Relaxed structures: Ag3GeS4

One point defect at a time was put into Ag3GeS4: Ge vacancy; He interstitial. The perfect cell has 32 atoms. Its lattice was held, and the atoms relaxed.

Ag3GeS4 (I-42m), relaxed in PBEsol (our DFT code):
{"group": "I-42m", "cell": {"a": 5.579, "c": 11.097}, "sites": [["Ag", "2a", 0, 0, 0], ["Ag", "4d", 0, 0.5, 0.25], ["Ge", "2b", 0, 0, 0.5], ["S", "8i", 0.2318, 0.2318, 0.6175]]}

Ag3GeS4 (I-42m), relaxed in LDA (CP2K):
{"group": "I-42m", "cell": {"a": 5.526, "c": 11.002}, "sites": [["Ag", "2a", 0, 0, 0], ["Ag", "4d", 0, 0.5, 0.25], ["Ge", "2b", 0, 0, 0.5], ["S", "8i", 0.2314, 0.2314, 0.6172]]}

A neutral Ge vacancy in Ag3GeS4 (I-42m), 32-atom cell, relaxed in r2SCAN (our DFT code):
{"group": "I-4m2", "cell": {"a": 8.002, "c": 22.36}, "sites": [["Ag", "4e", 0, 0, 0.2511], ["Ag", "4f", 0, 0.5, 0.5121], ["Ag", "16j", 0.2256, 0.2526, 0.6192], ["Ge", "2a", 0, 0, 0], ["Ge", "2c", 0, 0.5, 0.25], ["Ge", "2d", 0, 0.5, 0.75], ["S", "8i", 0, 0.2115, 0.5469], ["S", "8i", 0, 0.2308, 0.0575], ["S", "8i", 0, 0.2733, 0.3097], ["S", "8i", 0, 0.2739, 0.8094]]}

A neutral Ge vacancy in Ag3GeS4 (I-42m), 32-atom cell, relaxed in PBEsol (our DFT code):
{"group": "I-4m2", "cell": {"a": 7.89, "c": 22.194}, "sites": [["Ag", "4e", 0, 0, 0.2525], ["Ag", "4f", 0, 0.5, 0.514], ["Ag", "16j", 0.2233, 0.2562, 0.6183], ["Ge", "2a", 0, 0, 0], ["Ge", "2c", 0, 0.5, 0.25], ["Ge", "2d", 0, 0.5, 0.75], ["S", "8i", 0, 0.2028, 0.5455], ["S", "8i", 0, 0.2363, 0.0578], ["S", "8i", 0, 0.2683, 0.8101], ["S", "8i", 0, 0.2694, 0.3117]]}

A neutral Ge vacancy in Ag3GeS4 (I-42m), 32-atom cell, relaxed in LDA (CP2K):
{"group": "I-4m2", "cell": {"a": 7.815, "c": 22.005}, "sites": [["Ag", "4e", 0, 0, 0.2533], ["Ag", "4f", 0, 0.5, 0.515], ["Ag", "16j", 0.2239, 0.2573, 0.6184], ["Ge", "2a", 0, 0, 0], ["Ge", "2c", 0, 0.5, 0.25], ["Ge", "2d", 0, 0.5, 0.75], ["S", "8i", 0, 0.199, 0.5455], ["S", "8i", 0, 0.2371, 0.0575], ["S", "8i", 0, 0.2675, 0.8095], ["S", "8i", 0, 0.2704, 0.3122]]}

A neutral He interstitial in Ag3GeS4 (I-42m), 32-atom cell, relaxed in r2SCAN (our DFT code):
33
Lattice="5.6584 -5.6584 0 -5.6584 -5.6584 0 0 5.6584 -11.1802" pbc="T T T"
Ge 2.829 -2.829 -11.155
Ag 0 0 -11.03
S 1.535 -4.123 -9.877
S -1.561 -1.561 -9.874
S 4.123 -1.535 -9.877
S 1.561 1.561 -9.874
Ag -0.005 -2.841 -8.386
Ag -2.841 -0.005 -8.386
Ag 2.841 0.005 -8.386
Ag 0.005 2.841 -8.386
S -1.289 -4.369 -6.882
S -4.369 -1.289 -6.882
S 1.272 -1.272 -6.914
S -1.272 1.272 -6.914
Ag 2.829 -2.829 -5.689
Ge 0 -5.658 -5.595
Ag -2.829 -2.829 -5.595
Ge 0 0 -5.596
S -1.319 -6.977 -4.359
S 1.319 -4.34 -4.359
S -4.37 -4.37 -4.308
S -1.288 -1.288 -4.308
Ag 0.006 -8.49 -2.805
Ag -2.831 -5.652 -2.805
Ag 2.831 -5.664 -2.805
Ag -0.006 -2.827 -2.805
He 0 -5.658 -2.496
S 4.117 -4.117 -1.305
S 1.542 -1.542 -1.305
S 1.55 -7.208 -1.246
S -1.55 -4.109 -1.246
Ge 2.829 -2.829 -0.021
Ag 0 0 -0.011

A neutral He interstitial in Ag3GeS4 (I-42m), 32-atom cell, relaxed in PBEsol (our DFT code):
33
Lattice="5.5792 -5.5792 0 -5.5792 -5.5792 0 0 5.5792 -11.0971" pbc="T T T"
Ge 2.79 -2.79 -11.08
Ag 0 0 -10.975
S 1.49 -4.089 -9.79
S -1.513 -1.513 -9.774
S 4.089 -1.49 -9.79
S 1.513 1.513 -9.774
Ag -0.004 -2.807 -8.322
Ag -2.807 -0.004 -8.322
Ag 2.807 0.004 -8.322
Ag 0.004 2.807 -8.322
S 1.279 -1.279 -6.885
S -1.279 1.279 -6.885
S -1.293 -4.286 -6.844
S -4.286 -1.293 -6.844
Ag -2.79 -2.79 -5.55
Ag 2.79 -2.79 -5.637
Ge 0 0 -5.557
Ge 0 -5.579 -5.54
S -1.327 -6.906 -4.293
S -4.286 -4.286 -4.254
S 1.327 -4.252 -4.293
S -1.294 -1.294 -4.254
Ag 0.003 -8.38 -2.782
Ag -2.801 -5.576 -2.782
Ag 2.801 -5.582 -2.782
Ag -0.003 -2.779 -2.782
He 0 -5.579 -2.534
S 1.504 -7.083 -1.265
S -1.504 -4.075 -1.265
S 4.081 -4.081 -1.308
S 1.498 -1.498 -1.308
Ge 2.79 -2.79 -0.008
Ag 0 0 -0.013
